Relaxed structures: CdZn3S4

One point defect at a time was put into CdZn3S4: S vacancy (site 1 of 4); S vacancy (site 3 of 4). The perfect cell has 32 atoms. Its lattice was held, and the atoms relaxed.

CdZn3S4 (Cm), relaxed in HSE06 (our DFT code):
{"group": "Cm", "cell": {"a": 14.503, "b": 3.906, "c": 6.793, "beta": 117.74}, "sites": [["Cd", "2a", 0.4985, 0.5, 0.6665], ["S", "2a", 0.0624, 0, 0.3811], ["S", "2a", 0.0718, 0.5, 0.9207], ["S", "2a", 0.3029, 0.5, 0.472], ["S", "2a", 0.3137, 0, 0.9774], ["Zn", "2a", 0.2463, 0, 0.5805], ["Zn", "2a", 0.2544, 0.5, 0.0873], ["Zn", "2a", 0.4999, 0, 0.1645]]}

CdZn3S4 (Cm), relaxed in r2SCAN (our DFT code):
{"group": "Cm", "cell": {"a": 14.44, "b": 3.88, "c": 6.755, "beta": 117.65}, "sites": [["Cd", "2a", 0.0021, 0, 0.334], ["S", "2a", 0.1859, 0.5, 0.0226], ["S", "2a", 0.1978, 0, 0.5285], ["S", "2a", 0.4272, 0, 0.0772], ["S", "2a", 0.4374, 0.5, 0.6198], ["Zn", "2a", 0.0002, 0.5, 0.8358], ["Zn", "2a", 0.2453, 0, 0.9125], ["Zn", "2a", 0.2542, 0.5, 0.4195]]}

CdZn3S4 (Cm), relaxed in r2SCAN+D3(BJ)-ATM (our DFT code):
{"group": "Cm", "cell": {"a": 14.389, "b": 3.864, "c": 6.728, "beta": 117.63}, "sites": [["Cd", "2a", 0.4977, 0.5, 0.6659], ["S", "2a", 0.0625, 0, 0.3802], ["S", "2a", 0.073, 0.5, 0.923], ["S", "2a", 0.3021, 0.5, 0.4714], ["S", "2a", 0.3142, 0, 0.9773], ["Zn", "2a", 0.2457, 0, 0.5806], ["Zn", "2a", 0.2549, 0.5, 0.0875], ["Zn", "2a", 0.4998, 0, 0.1641]]}

CdZn3S4 (Cm), relaxed in LDA (SIESTA):
{"group": "Cm", "cell": {"a": 14.266, "b": 3.833, "c": 6.667, "beta": 117.64}, "sites": [["Cd", "2a", 0.4974, 0.5, 0.6658], ["S", "2a", 0.0624, 0, 0.3814], ["S", "2a", 0.0726, 0.5, 0.9209], ["S", "2a", 0.3025, 0.5, 0.4717], ["S", "2a", 0.3143, 0, 0.9775], ["Zn", "2a", 0.246, 0, 0.5813], ["Zn", "2a", 0.255, 0.5, 0.0873], ["Zn", "2a", 0.4998, 0, 0.1641]]}

A neutral S vacancy (site 1 of 4) in CdZn3S4 (Cm), 32-atom cell, relaxed in HSE06 (our DFT code):
31
Lattice="0 7.813 0 3.1835 3.9065 -6.0011 -11.3592 3.9065 -5.9777" pbc="T T T"
S -6.64 9.764 -9.885
S -6.64 13.675 -9.885
Zn -6.437 11.719 -8.554
Zn -6.838 7.813 -8.308
Cd -3.061 5.91 -7.932
Cd -3.061 9.716 -7.932
Cd -9.539 7.813 -7.788
S -4.608 7.813 -7.321
S -4.439 11.719 -7.333
S -0.787 5.867 -6.847
S -0.787 9.759 -6.847
S -8.123 11.719 -6.847
Zn -0.645 3.906 -5.484
Zn -0.669 7.813 -5.493
Zn -8.01 5.629 -5.3
Zn -8.01 9.997 -5.3
Zn 2.618 5.852 -5.131
Zn 2.618 9.774 -5.131
Zn -4.628 3.906 -5.01
Zn -4.605 7.813 -4.989
S 1.476 3.906 -4.481
S 1.455 7.813 -4.495
S -5.869 5.861 -4.444
S -5.869 9.765 -4.444
S -2.505 3.906 -3.947
S -2.481 7.813 -3.889
Zn -2.261 1.999 -2.525
Zn -2.261 5.813 -2.525
Cd 0.929 7.813 -2.029
S -0.178 2.128 -1.414
S -0.178 5.685 -1.414

A neutral S vacancy (site 1 of 4) in CdZn3S4 (Cm), 32-atom cell, relaxed in PBEsol (our DFT code):
31
Lattice="0 7.7073 0 3.1431 3.8536 -5.9227 -11.2408 3.8536 -5.9132" pbc="T T T"
S -6.587 9.627 -9.771
S -6.587 13.495 -9.771
Zn -6.389 11.561 -8.456
Zn -6.721 7.707 -8.256
Cd -3.022 5.827 -7.848
Cd -3.022 9.587 -7.848
Cd -9.383 7.707 -7.628
S -4.409 11.561 -7.256
S -4.563 7.707 -7.237
S -0.776 5.782 -6.753
S -0.776 9.633 -6.753
S -8.05 11.561 -6.783
Zn -0.643 3.854 -5.393
Zn -0.67 7.707 -5.418
Zn -7.94 5.603 -5.292
Zn -7.94 9.812 -5.292
Zn -4.595 3.854 -4.96
Zn 2.575 5.766 -5.05
Zn 2.575 9.649 -5.05
Zn -4.551 7.707 -4.926
S 1.45 3.854 -4.368
S -5.817 5.789 -4.416
S 1.429 7.707 -4.431
S -5.817 9.625 -4.416
S -2.495 3.854 -3.899
S -2.455 7.707 -3.835
Zn -2.235 1.975 -2.491
Zn -2.235 5.732 -2.491
Cd 0.899 7.707 -1.99
S -0.177 2.123 -1.384
S -0.177 5.584 -1.384

A neutral S vacancy (site 1 of 4) in CdZn3S4 (Cm), 32-atom cell, relaxed in r2SCAN (our DFT code):
31
Lattice="0 7.7608 0 3.1682 3.8804 -5.9659 -11.3223 3.8804 -5.9518" pbc="T T T"
S -6.628 9.696 -9.841
S -6.628 13.586 -9.841
Zn -6.426 11.641 -8.515
Zn -6.812 7.761 -8.278
Cd -3.047 5.874 -7.887
Cd -3.047 9.648 -7.887
Cd -9.463 7.761 -7.713
S -4.613 7.761 -7.283
S -4.442 11.641 -7.3
S -0.777 5.826 -6.806
S -0.777 9.696 -6.806
S -8.099 11.641 -6.817
Zn -0.665 7.761 -5.459
Zn -0.642 3.88 -5.446
Zn -7.986 5.595 -5.28
Zn -7.986 9.926 -5.28
Zn 2.6 5.809 -5.101
Zn 2.6 9.713 -5.101
Zn -4.619 3.88 -4.991
Zn -4.59 7.761 -4.963
S 1.448 7.761 -4.471
S 1.464 3.88 -4.44
S -5.854 5.824 -4.434
S -5.854 9.698 -4.434
S -2.506 3.88 -3.934
S -2.475 7.761 -3.872
Zn -2.251 1.989 -2.514
Zn -2.251 5.772 -2.514
Cd 0.915 7.761 -2.011
S -0.185 2.129 -1.405
S -0.185 5.632 -1.405

A neutral S vacancy (site 1 of 4) in CdZn3S4 (Cm), 32-atom cell, relaxed in r2SCAN+D3(BJ)-ATM (our DFT code):
31
Lattice="0 7.7288 0 3.1559 3.8644 -5.9417 -11.2846 3.8644 -5.9312" pbc="T T T"
S -6.608 9.653 -9.806
S -6.608 13.534 -9.806
Zn -6.411 11.593 -8.488
Zn -6.772 7.729 -8.256
Cd -3.033 5.848 -7.864
Cd -3.033 9.61 -7.864
Cd -9.419 7.729 -7.652
S -4.593 7.729 -7.258
S -4.43 11.593 -7.278
S -0.774 5.799 -6.776
S -0.774 9.659 -6.776
S -8.074 11.593 -6.799
Zn -0.642 3.864 -5.413
Zn -0.666 7.729 -5.436
Zn -7.965 5.601 -5.291
Zn -7.965 9.856 -5.291
Zn 2.586 5.782 -5.072
Zn 2.586 9.676 -5.072
Zn -4.611 3.864 -4.977
Zn -4.57 7.729 -4.943
S 1.439 7.729 -4.45
S 1.454 3.864 -4.396
S -5.839 5.804 -4.427
S -5.839 9.653 -4.427
S -2.505 3.864 -3.917
S -2.465 7.729 -3.854
Zn -2.243 1.981 -2.502
Zn -2.243 5.747 -2.502
Cd 0.907 7.729 -1.999
S -0.184 2.125 -1.393
S -0.184 5.604 -1.393

A neutral S vacancy (site 1 of 4) in CdZn3S4 (Cm), 32-atom cell, relaxed in LDA (SIESTA):
31
Lattice="0 7.6661 0 3.1258 3.833 -5.8887 -11.1852 3.833 -5.8825" pbc="T T T"
S -6.559 9.583 -9.734
S -6.559 13.415 -9.734
Zn -6.387 11.499 -8.405
Zn -6.555 7.666 -8.323
Cd -2.99 5.776 -7.834
Cd -2.99 9.557 -7.834
Cd -9.279 7.666 -7.45
S -4.487 7.666 -7.208
S -4.39 11.499 -7.235
S -0.773 5.737 -6.701
S -0.773 9.596 -6.701
S -8.027 11.499 -6.747
Zn -7.933 5.718 -5.394
Zn -0.674 7.666 -5.383
Zn -7.933 9.614 -5.394
Zn -0.644 3.833 -5.313
Zn 2.536 5.722 -4.994
Zn 2.536 9.61 -4.994
Zn -4.614 3.833 -4.948
Zn -4.516 7.666 -4.89
S -5.817 5.777 -4.424
S 1.405 7.666 -4.377
S -5.817 9.555 -4.424
S 1.436 3.833 -4.223
S -2.517 3.833 -3.867
S -2.435 7.666 -3.796
Zn -2.219 1.969 -2.465
Zn -2.219 5.697 -2.465
Cd 0.881 7.666 -1.949
S -0.164 2.128 -1.351
S -0.164 5.538 -1.351

A neutral S vacancy (site 3 of 4) in CdZn3S4 (Cm), 32-atom cell, relaxed in HSE06 (our DFT code):
31
Lattice="0 7.813 0 3.1835 3.9065 -6.0011 -11.3592 3.9065 -5.9777" pbc="T T T"
Zn -8.707 9.766 -10.948
Zn -8.441 13.673 -10.542
S -6.617 9.766 -9.834
Zn -6.63 7.46 -8.694
Zn -6.63 12.073 -8.694
Cd -2.995 5.86 -8.012
Cd -3.125 9.766 -7.986
S -4.53 7.751 -7.445
S -4.53 11.782 -7.445
S -0.8 5.86 -6.789
S -8.101 7.762 -6.808
S -0.88 9.766 -6.786
S -8.101 11.77 -6.808
Zn -7.424 9.766 -5.962
Zn -0.644 3.893 -5.445
Zn -7.998 5.86 -5.367
Zn -0.644 7.826 -5.445
Zn -4.547 3.974 -5.079
Zn -4.547 7.745 -5.079
S -5.813 5.86 -4.458
S -5.667 9.766 -4.512
S 1.473 3.896 -4.381
S 1.473 7.823 -4.381
S -2.471 3.939 -3.873
S -2.471 7.78 -3.873
Zn -2.365 1.953 -2.527
Zn -2.336 5.86 -2.41
Cd 0.968 3.972 -1.93
Cd 0.968 7.748 -1.93
S -0.364 1.953 -1.303
S -0.37 5.86 -1.049

A neutral S vacancy (site 3 of 4) in CdZn3S4 (Cm), 32-atom cell, relaxed in PBEsol (our DFT code):
31
Lattice="0 7.7073 0 3.1431 3.8536 -5.9227 -11.2408 3.8536 -5.9132" pbc="T T T"
Zn -8.622 9.634 -10.824
Zn -8.307 13.488 -10.346
S -6.559 9.634 -9.717
Zn -6.589 7.354 -8.611
Zn -6.589 11.915 -8.611
Cd -2.959 5.78 -7.911
Cd -3.106 9.634 -7.887
S -4.515 7.64 -7.374
S -4.515 11.629 -7.374
S -0.786 5.78 -6.696
S -8.024 7.653 -6.732
S -0.882 9.634 -6.7
S -8.024 11.615 -6.732
Zn -7.333 9.634 -5.899
Zn -0.632 3.836 -5.371
Zn -0.632 7.725 -5.371
Zn -7.913 5.78 -5.307
Zn -4.493 3.925 -5.032
Zn -4.493 7.636 -5.032
S -5.59 9.634 -4.466
S -5.753 5.78 -4.415
S 1.466 3.836 -4.326
S 1.466 7.725 -4.326
S -2.445 3.89 -3.832
S -2.445 7.671 -3.832
Zn -2.344 1.927 -2.508
Zn -2.311 5.78 -2.378
Cd 0.947 3.939 -1.901
Cd 0.947 7.622 -1.901
S -0.37 1.927 -1.293
S -0.395 5.78 -0.989

A neutral S vacancy (site 3 of 4) in CdZn3S4 (Cm), 32-atom cell, relaxed in r2SCAN (our DFT code):
31
Lattice="0 7.7608 0 3.1682 3.8804 -5.9659 -11.3223 3.8804 -5.9518" pbc="T T T"
Zn -8.682 9.701 -10.896
Zn -8.389 13.581 -10.441
S -6.607 9.701 -9.785
Zn -6.631 7.385 -8.663
Zn -6.631 12.017 -8.663
Cd -2.975 5.821 -7.972
Cd -3.126 9.701 -7.94
S -4.541 7.69 -7.421
S -4.541 11.712 -7.421
S -8.075 7.709 -6.771
S -8.075 11.693 -6.771
S -0.789 5.821 -6.744
S -0.882 9.701 -6.745
Zn -7.375 9.701 -5.953
Zn -0.637 3.864 -5.409
Zn -0.637 7.777 -5.409
Zn -7.973 5.821 -5.334
Zn -4.528 3.954 -5.065
Zn -4.528 7.687 -5.065
S -5.634 9.701 -4.506
S 1.471 3.867 -4.357
S -5.794 5.821 -4.444
S 1.471 7.774 -4.357
S -2.465 3.916 -3.857
S -2.465 7.725 -3.857
Zn -2.358 1.94 -2.52
Zn -2.329 5.821 -2.394
Cd 0.959 3.959 -1.912
Cd 0.959 7.682 -1.912
S -0.376 1.94 -1.298
S -0.393 5.821 -1.012

A neutral S vacancy (site 3 of 4) in CdZn3S4 (Cm), 32-atom cell, relaxed in r2SCAN+D3(BJ)-ATM (our DFT code):
31
Lattice="0 7.7288 0 3.1559 3.8644 -5.9417 -11.2846 3.8644 -5.9312" pbc="T T T"
Zn -8.653 9.661 -10.856
Zn -8.349 13.525 -10.395
S -6.588 9.661 -9.741
Zn -6.613 7.342 -8.639
Zn -6.613 11.981 -8.639
Cd -2.961 5.797 -7.94
Cd -3.121 9.661 -7.907
S -4.535 7.655 -7.399
S -4.535 11.667 -7.399
S -0.785 5.797 -6.715
S -8.05 7.674 -6.745
S -0.884 9.661 -6.719
S -8.05 11.648 -6.745
Zn -7.353 9.661 -5.93
Zn -0.632 3.847 -5.386
Zn -0.632 7.747 -5.386
Zn -7.949 5.797 -5.309
Zn -4.512 3.939 -5.05
Zn -4.512 7.654 -5.05
S -5.612 9.661 -4.489
S -5.775 5.797 -4.427
S 1.469 3.848 -4.34
S 1.469 7.745 -4.34
S -2.456 3.901 -3.845
S -2.456 7.692 -3.845
Zn -2.352 1.932 -2.514
Zn -2.323 5.797 -2.385
Cd 0.956 3.946 -1.903
Cd 0.956 7.647 -1.903
S -0.377 1.932 -1.295
S -0.397 5.797 -1

A neutral S vacancy (site 3 of 4) in CdZn3S4 (Cm), 32-atom cell, relaxed in LDA (SIESTA):
31
Lattice="0 7.6661 0 3.1258 3.833 -5.8887 -11.1852 3.833 -5.8825" pbc="T T T"
Zn -8.566 9.583 -10.763
Zn -8.211 13.416 -10.248
S -6.531 9.583 -9.617
Zn -6.582 7.233 -8.598
Zn -6.582 11.932 -8.598
Cd -3.12 9.583 -7.852
Cd -2.941 5.75 -7.849
S -4.515 7.59 -7.354
S -4.515 11.575 -7.354
S -0.777 5.75 -6.653
S -7.992 7.597 -6.706
S -0.905 9.583 -6.676
S -7.992 11.568 -6.706
Zn -7.281 9.583 -5.89
Zn -0.619 3.806 -5.341
Zn -7.897 5.75 -5.26
Zn -0.619 7.693 -5.341
Zn -4.469 3.906 -5.012
Zn -4.469 7.593 -5.012
S -5.729 5.75 -4.39
S -5.554 9.583 -4.427
S 1.477 3.804 -4.293
S 1.477 7.695 -4.293
S -2.427 3.871 -3.813
S -2.427 7.628 -3.813
Zn -2.327 1.917 -2.495
Zn -2.303 5.75 -2.365
Cd 0.938 3.936 -1.888
Cd 0.938 7.563 -1.888
S -0.351 1.917 -1.294
S -0.402 5.75 -0.953
